Relaxed structures: TaSiC2

A uniaxial stress strained TaSiC2 along [0001]. Positive strain is tensile. Indices refer to the conventional cell of the ordered crystal (P3m1). The atoms and the rest of the lattice relaxed, so that the only stress is the imposed one.

TaSiC2 (P3m1), +0.75% uniaxial strain along [0001], relaxed in PBE (VASP):
{"group": "P3m1", "cell": {"a": 3.212, "c": 16.78}, "sites": [["C", "1a", 0, 0, 0.0504], ["C", "1a", 0, 0, 0.7171], ["C", "1b", "1/3", "2/3", 0.3836], ["C", "1b", "1/3", "2/3", 0.8672], ["C", "1c", "2/3", "1/3", 0.2005], ["C", "1c", "2/3", "1/3", 0.532], ["Si", "1a", 0, 0, 0.1686], ["Si", "1a", 0, 0, 0.8336], ["Si", "1b", "1/3", "2/3", 0.5012], ["Ta", "1b", "1/3", "2/3", 0.9976], ["Ta", "1c", "2/3", "1/3", 0.3306], ["Ta", "1c", "2/3", "1/3", 0.6638]]}

TaSiC2 (P3m1), +1.5% uniaxial strain along [0001], relaxed in PBE (VASP):
{"group": "P3m1", "cell": {"a": 3.207, "c": 16.905}, "sites": [["C", "1a", 0, 0, 0.0505], ["C", "1a", 0, 0, 0.7173], ["C", "1b", "1/3", "2/3", 0.3837], ["C", "1b", "1/3", "2/3", 0.8672], ["C", "1c", "2/3", "1/3", 0.2005], ["C", "1c", "2/3", "1/3", 0.5323], ["Si", "1a", 0, 0, 0.1685], ["Si", "1a", 0, 0, 0.8336], ["Si", "1b", "1/3", "2/3", 0.5012], ["Ta", "1b", "1/3", "2/3", 0.9974], ["Ta", "1c", "2/3", "1/3", 0.3303], ["Ta", "1c", "2/3", "1/3", 0.6637]]}

TaSiC2 (P3m1), +2.25% uniaxial strain along [0001], relaxed in PBE (VASP):
{"group": "P3m1", "cell": {"a": 3.202, "c": 17.03}, "sites": [["C", "1a", 0, 0, 0.0505], ["C", "1a", 0, 0, 0.7174], ["C", "1b", "1/3", "2/3", 0.3837], ["C", "1b", "1/3", "2/3", 0.8672], ["C", "1c", "2/3", "1/3", 0.2005], ["C", "1c", "2/3", "1/3", 0.5326], ["Si", "1a", 0, 0, 0.1684], ["Si", "1a", 0, 0, 0.8337], ["Si", "1b", "1/3", "2/3", 0.5013], ["Ta", "1b", "1/3", "2/3", 0.9972], ["Ta", "1c", "2/3", "1/3", 0.3301], ["Ta", "1c", "2/3", "1/3", 0.6637]]}

TaSiC2 (P3m1), +2.25% uniaxial strain along [0001], other dimensions held, relaxed in PBE (VASP):
{"group": "P3m1", "cell": {"a": 3.217, "c": 17.03}, "sites": [["C", "1a", 0, 0, 0.0502], ["C", "1a", 0, 0, 0.7172], ["C", "1b", "1/3", "2/3", 0.3835], ["C", "1b", "1/3", "2/3", 0.8673], ["C", "1c", "2/3", "1/3", 0.2006], ["C", "1c", "2/3", "1/3", 0.5325], ["Si", "1a", 0, 0, 0.1685], ["Si", "1a", 0, 0, 0.8336], ["Si", "1b", "1/3", "2/3", 0.5013], ["Ta", "1b", "1/3", "2/3", 0.9974], ["Ta", "1c", "2/3", "1/3", 0.3304], ["Ta", "1c", "2/3", "1/3", 0.6638]]}
